Relaxed structures: Co2PdNi

Films of Co2PdNi with (11-20) faces were cut to different thicknesses. Each has the bulk's composition, and bare surfaces. The in-plane lattice was held at the bulk's, and all atoms relaxed.

Co2PdNi (P-6m2), spin-polarized, relaxed in r2SCAN:
{"group": "P-6m2", "cell": {"a": 2.588, "c": 16.461}, "sites": [["Co", "1c", "1/3", "2/3", 0], ["Co", "1d", "1/3", "2/3", 0.5], ["Co", "2g", 0, 0, 0.3826], ["Ni", "2g", 0, 0, 0.1171], ["Pd", "2h", "1/3", "2/3", 0.2508]]}

The (11-20) surface of Co2PdNi (P-6m2), 3.8 Å film, spin-polarized, relaxed in r2SCAN:
24
Lattice="16.4613 0 0 0 4.4829 0 0 0 15.5666" pbc="T T F"
Pd 4.119 3.787 6.368
Pd 12.343 3.787 6.368
Co 6.263 0.677 6.635
Co 10.198 0.677 6.635
Co 8.231 3.788 6.642
Ni 1.959 0.709 6.654
Ni 14.502 0.709 6.654
Co 0 3.796 6.679
Co 8.231 1.441 7.783
Co 0 1.569 7.783
Pd 4.128 1.559 7.783
Pd 12.333 1.559 7.783
Ni 1.998 2.944 7.783
Ni 14.464 2.944 7.783
Co 6.287 2.96 7.783
Co 10.174 2.96 7.783
Ni 1.959 0.709 8.912
Co 6.263 0.677 8.932
Co 10.198 0.677 8.932
Ni 14.502 0.709 8.912
Co 0 3.796 8.888
Co 8.231 3.788 8.925
Pd 4.119 3.787 9.199
Pd 12.343 3.787 9.199

The (11-20) surface of Co2PdNi (P-6m2), 3.8 Å film, spin-polarized, relaxed in PBEsol:
24
Lattice="16.3178 0 0 0 4.4455 0 0 0 15.5666" pbc="T T F"
Pd 4.095 3.731 6.386
Pd 12.222 3.731 6.386
Ni 1.931 0.681 6.661
Co 6.214 0.657 6.675
Co 10.104 0.657 6.675
Ni 14.387 0.681 6.661
Co 0 3.785 6.705
Co 8.159 3.84 6.651
Pd 4.088 1.515 7.783
Pd 12.23 1.515 7.783
Co 0 1.607 7.783
Co 8.159 1.571 7.783
Ni 2 2.898 7.783
Co 6.222 2.909 7.783
Co 10.096 2.909 7.783
Ni 14.318 2.898 7.783
Ni 1.931 0.681 8.905
Co 6.214 0.657 8.892
Co 10.104 0.657 8.892
Ni 14.387 0.681 8.905
Co 0 3.785 8.862
Co 8.159 3.84 8.916
Pd 4.095 3.731 9.181
Pd 12.222 3.731 9.181

The (11-20) surface of Co2PdNi (P-6m2), 5.1 Å film, spin-polarized, relaxed in r2SCAN:
32
Lattice="16.4613 0 0 0 4.4829 0 0 0 16.8499" pbc="T T F"
Pd 4.131 3.766 6.299
Pd 12.33 3.766 6.299
Ni 1.978 0.678 6.733
Co 6.254 0.656 6.727
Co 10.207 0.656 6.727
Ni 14.483 0.678 6.733
Co 8.231 3.84 6.737
Co 0 3.843 6.759
Pd 4.121 1.534 7.729
Pd 12.341 1.534 7.729
Co 8.231 1.558 7.745
Ni 1.985 2.947 7.729
Ni 14.476 2.947 7.729
Co 6.253 2.954 7.716
Co 10.208 2.954 7.716
Co 0 1.549 7.754
Ni 1.985 0.706 9.121
Co 6.253 0.712 9.134
Co 10.208 0.712 9.134
Ni 14.476 0.706 9.121
Co 0 3.791 9.096
Pd 4.121 3.775 9.121
Co 8.231 3.8 9.105
Pd 12.341 3.775 9.121
Co 0 1.602 10.091
Co 8.231 1.599 10.113
Ni 1.978 2.92 10.117
Co 6.254 2.898 10.123
Co 10.207 2.898 10.123
Ni 14.483 2.92 10.117
Pd 4.131 1.525 10.551
Pd 12.33 1.525 10.551

The (11-20) surface of Co2PdNi (P-6m2), 5.1 Å film, spin-polarized, relaxed in PBEsol:
32
Lattice="16.3178 0 0 0 4.4455 0 0 0 16.8499" pbc="T T F"
Pd 4.102 3.72 6.314
Pd 12.215 3.72 6.314
Ni 1.933 0.669 6.733
Ni 14.385 0.669 6.733
Co 6.208 0.65 6.765
Co 10.11 0.65 6.765
Co 0 3.806 6.774
Co 8.159 3.837 6.769
Pd 4.073 1.5 7.731
Pd 12.244 1.5 7.731
Ni 1.973 2.924 7.733
Co 6.187 2.927 7.741
Co 10.131 2.927 7.741
Ni 14.345 2.924 7.733
Co 0 1.559 7.775
Co 8.159 1.581 7.757
Ni 1.973 0.701 9.117
Co 6.187 0.705 9.109
Co 10.131 0.705 9.109
Ni 14.345 0.701 9.117
Pd 4.073 3.723 9.119
Pd 12.244 3.723 9.119
Co 0 3.782 9.075
Co 8.159 3.804 9.093
Co 0 1.583 10.076
Co 8.159 1.614 10.081
Ni 1.933 2.891 10.117
Co 6.208 2.873 10.085
Co 10.11 2.873 10.085
Ni 14.385 2.891 10.117
Pd 4.102 1.498 10.536
Pd 12.215 1.498 10.536

The (11-20) surface of Co2PdNi (P-6m2), 6.4 Å film, spin-polarized, relaxed in r2SCAN:
40
Lattice="16.4613 0 0 0 4.4829 0 0 0 18.1333" pbc="T T F"
Pd 4.124 3.777 6.297
Pd 12.337 3.777 6.297
Ni 1.935 0.681 6.736
Co 6.258 0.666 6.719
Co 10.203 0.666 6.719
Ni 14.526 0.681 6.736
Co 0 3.777 6.729
Co 8.231 3.798 6.726
Pd 4.109 1.543 7.657
Pd 12.352 1.543 7.657
Co 0 1.529 7.813
Co 8.231 1.53 7.804
Ni 1.965 2.947 7.798
Co 6.285 2.947 7.789
Co 10.177 2.947 7.789
Ni 14.496 2.947 7.798
Ni 1.957 0.759 9.067
Co 6.23 0.753 9.067
Co 10.231 0.753 9.067
Ni 14.504 0.759 9.067
Co 0 3.766 9.067
Pd 4.115 3.771 9.067
Co 8.231 3.812 9.067
Pd 12.347 3.771 9.067
Co 0 1.529 10.32
Co 8.231 1.53 10.329
Ni 1.965 2.947 10.335
Co 6.285 2.947 10.344
Co 10.177 2.947 10.344
Ni 14.496 2.947 10.335
Pd 4.109 1.543 10.477
Pd 12.352 1.543 10.477
Ni 1.935 0.681 11.397
Co 6.258 0.666 11.415
Co 10.203 0.666 11.415
Ni 14.526 0.681 11.397
Co 0 3.777 11.404
Co 8.231 3.798 11.407
Pd 4.124 3.777 11.836
Pd 12.337 3.777 11.836

The (11-20) surface of Co2PdNi (P-6m2), 6.4 Å film, spin-polarized, relaxed in PBEsol:
40
Lattice="16.3178 0 0 0 4.4455 0 0 0 18.1333" pbc="T T F"
Pd 4.106 3.735 6.313
Pd 12.212 3.735 6.313
Ni 1.907 0.664 6.734
Co 6.232 0.671 6.737
Co 10.086 0.671 6.737
Ni 14.411 0.664 6.734
Co 0 3.734 6.75
Co 8.159 3.803 6.724
Pd 4.082 1.515 7.667
Pd 12.235 1.515 7.667
Co 0 1.544 7.831
Co 8.159 1.545 7.819
Ni 1.963 2.919 7.794
Co 6.22 2.939 7.793
Co 10.098 2.939 7.793
Ni 14.355 2.919 7.794
Ni 1.938 0.735 9.067
Co 6.198 0.743 9.067
Co 10.12 0.743 9.067
Ni 14.379 0.735 9.067
Co 0 3.723 9.067
Pd 4.078 3.73 9.067
Co 8.159 3.745 9.067
Pd 12.239 3.73 9.067
Co 0 1.544 10.302
Co 8.159 1.545 10.315
Ni 1.963 2.919 10.339
Co 6.22 2.939 10.34
Co 10.098 2.939 10.34
Ni 14.355 2.919 10.339
Pd 4.082 1.515 10.466
Pd 12.235 1.515 10.466
Ni 1.907 0.664 11.399
Co 6.232 0.671 11.396
Co 10.086 0.671 11.396
Ni 14.411 0.664 11.399
Co 0 3.734 11.383
Co 8.159 3.803 11.409
Pd 4.106 3.735 11.82
Pd 12.212 3.735 11.82
